Relaxed structures: HfSiO4

One point defect at a time was put into HfSiO4: O vacancy (next to 1 Hf and 2 Si); Si vacancy; H interstitial. The perfect cell has 24 atoms. Its lattice was held, and the atoms relaxed.

A neutral O vacancy (next to 1 Hf and 2 Si) in HfSiO4 (Cmmm), 24-atom cell, relaxed in PBEsol (Quantum ESPRESSO):
23
Lattice="0 6.3191 0 -6.495 0 0 3.2475 -3.1595 5.8833" pbc="T T T"
O -3.312 1.353 0.02
O -3.312 4.959 0.02
O -6.398 1.534 0.058
Si -3.301 3.156 0.059
O -6.398 4.777 0.058
O -4.444 3.156 1.416
O -2.119 3.156 1.445
Hf -2.952 -0.004 1.512
Hf -0.031 3.156 1.459
O -1.103 -0.004 1.801
Si -3.312 3.156 2.769
O -3.371 -1.395 2.918
O -3.371 1.388 2.918
O 0.191 1.624 2.939
O 0.191 4.688 2.939
Si -0.162 -0.004 3.235
O -2.078 3.156 4.122
Hf -0.005 3.156 4.319
O 2.054 3.156 4.254
Hf -3.354 -0.004 4.505
O -1.248 -0.004 4.549
O 1.101 -0.004 4.609
Si -3.217 3.156 5.378

A neutral Si vacancy in HfSiO4 (Cmmm), 24-atom cell, spin-polarized, relaxed in PBEsol (Quantum ESPRESSO):
{"group": "P-1", "cell": {"a": 6.319, "b": 6.495, "c": 7.426, "alpha": 115.93, "beta": 115.18, "gamma": 90.0}, "sites": [["Hf", "2i", 0.1198, 0.1167, 0.7389], ["Hf", "2i", 0.379, 0.3123, 0.2578], ["O", "2i", 0.0396, 0.2742, 0.0178], ["O", "2i", 0.1118, 0.4305, 0.724], ["O", "2i", 0.1186, 0.79, 0.7368], ["O", "2i", 0.2085, 0, 0.4997], ["O", "2i", 0.2864, 0.4997, 0.4999], ["O", "2i", 0.3286, 0.5952, 0.1577], ["O", "2i", 0.3368, 0.9865, 0.1727], ["O", "2i", 0.4783, 0.275, 0.018], ["Si", "1g", 0, 0.5, 0.5], ["Si", "2i", 0.2296, 0.7085, 0.9593]]}

A neutral H interstitial in HfSiO4 (Cmmm), 24-atom cell, relaxed in PBEsol (Quantum ESPRESSO):
25
Lattice="0 6.3191 0 -6.495 0 0 3.2475 -3.1595 5.8833" pbc="T T T"
O -3.352 1.459 -0.001
Si -3.289 3.222 0.01
O -6.462 4.653 0.003
O -3.279 4.985 0.031
O -1.045 0.074 1.373
O -2.132 3.17 1.427
Hf -0.076 3.151 1.446
Hf -3.009 0.11 1.477
O -4.466 3.283 1.476
H -5.119 5.245 1.605
O -5.178 -0.096 1.727
O -3.184 -1.356 2.918
O -3.295 1.484 2.931
O 0.027 1.752 2.935
Si -3.301 3.227 2.877
O -0.077 4.613 2.937
Si 0.048 0.03 3.067
O -2.161 3.177 4.336
Hf -3.253 0.05 4.405
O -1.169 0.082 4.422
Hf -0.126 3.195 4.403
O 1.997 3.24 4.352
O 1.152 0.023 4.493
Si 3.111 3.201 5.673
O -3.159 -1.422 5.862
